Crystal record: NaSr2MnAs3 (Cm)

The starting structure is that of NaSr2AlP3 (C2/m), with Al replaced by Mn, and P replaced by As.

VASP relaxed the atoms and the lattice in PBE, with PBE PAW potentials (Na_pv, Mn_pv, As, Sr_sv), a 520 eV cutoff, Gaussian smearing of 0.1 eV and 4×4×3 k-points along the computed cell's own vectors. The spins are collinear and spin–orbit coupling is left out, so no moment has an orbital part. An atom's moment is the part within a sphere round it, so the atoms' moments needn't add up to the cell's. In a test, such moments on V to Ni lay typically 0.2 to 0.4 μB from measured ordered moments. In a test, a search of spin orders like the one below ended with antiparallel spins for three in four known antiferromagnets, and with parallel ones for seven in eight ferromagnets.

Computing times, on virtual CPUs of a shared Intel Xeon server
Method | k-points | Work | Runs | Total CPU time
PBE (VASP) | 4×4×3 | 1 cell of 28 atoms, relaxed | 27 | 51 h
A total includes any relaxation, mostly from another method's geometry, and further runs for band edges, spin states, other properties or references, whose cells and meshes can differ.

The PBE formation energy is against the pure elements, each relaxed by the same method, and has no fitted corrections. In a test on known compounds, such values lay typically 0.05 eV per atom from measured enthalpies, and over 0.18 in one case of ten. It doesn't show whether the crystal is stable against other compounds.

The crystal is monoclinic, Cm (No. 8), with a = 13.828 Å, b = 9.268 Å, c = 11.851 Å, β = 106.4°. These and the sites are of the conventional cell, and the computed one has 28 atoms.

Element | Site | Position | Spin moment in PBE (μB)
Na | 4b | 0.0004, 0.2954, 0.9983 | 0.00
Na | 2a | 0.3540, 0, 0.7600 | 0.00
Na | 2a | 0.6463, 0, 0.2224 | 0.00
Mn | 2a | 0.7067, 0, 0.7397 | −2.71
Mn | 2a | 0.0878, 0, 0.1126 | −2.85
Mn | 2a | 0.9076, 0, 0.8898 | 3.40
Mn | 2a | 0.2973, 0, 0.2643 | 3.47
As | 4b | 0.3156, 0.2964, 0.7709 | 0.03
As | 2a | 0.5947, 0, 0.8606 | 0.06
As | 4b | 0.1756, 0.2008, 0.2256 | 0.02
As | 2a | 0.0936, 0, 0.5153 | 0.01
As | 2a | 0.5963, 0, 0.5330 | 0.05
As | 2a | 0.9111, 0, 0.1008 | 0.01
As | 2a | 0.0886, 0, 0.9070 | 0.03
As | 2a | 0.4106, 0, 0.1353 | −0.01
As | 2a | 0.9070, 0, 0.4850 | 0.00
As | 2a | 0.4048, 0, 0.4812 | −0.03
Sr | 4b | 0.4683, 0.2717, 0.3140 | 0.01
Sr | 4b | 0.0338, 0.2238, 0.6874 | 0.00
Sr | 4b | 0.2502, 0.2504, 0.4977 | 0.00
Sr | 4b | 0.2529, 0.2454, 0.0025 | 0.01

Net spin moment of the 28-atom cell: PBE gives 2.12 μB
Formation energy: PBE gives −0.741 eV/atom
Volume: PBE gives 26.01 Å³ per atom

In PBE the state given has antiparallel spins that don't cancel, and no gap or one of under 0.1 eV. Its spins started with sizes of 4 μB on Mn. The crystal was first relaxed from a start with parallel spins, and two other patterns of signs were then tried at that geometry. The lower lay 10 meV per atom of Mn below the first state, so it was relaxed in its turn and is the one given. The first had parallel spins, with a net moment of 15.77 μB for this cell. So small a difference leaves the true order open. The relaxation kept the symmetry of the atoms and their starting spins. Any distortions of under 0.02 Å were then averaged out. The crystal started in the space group C2/m and ended in Cm. That change may belong to this one state at 0 K, and need not be seen in a sample.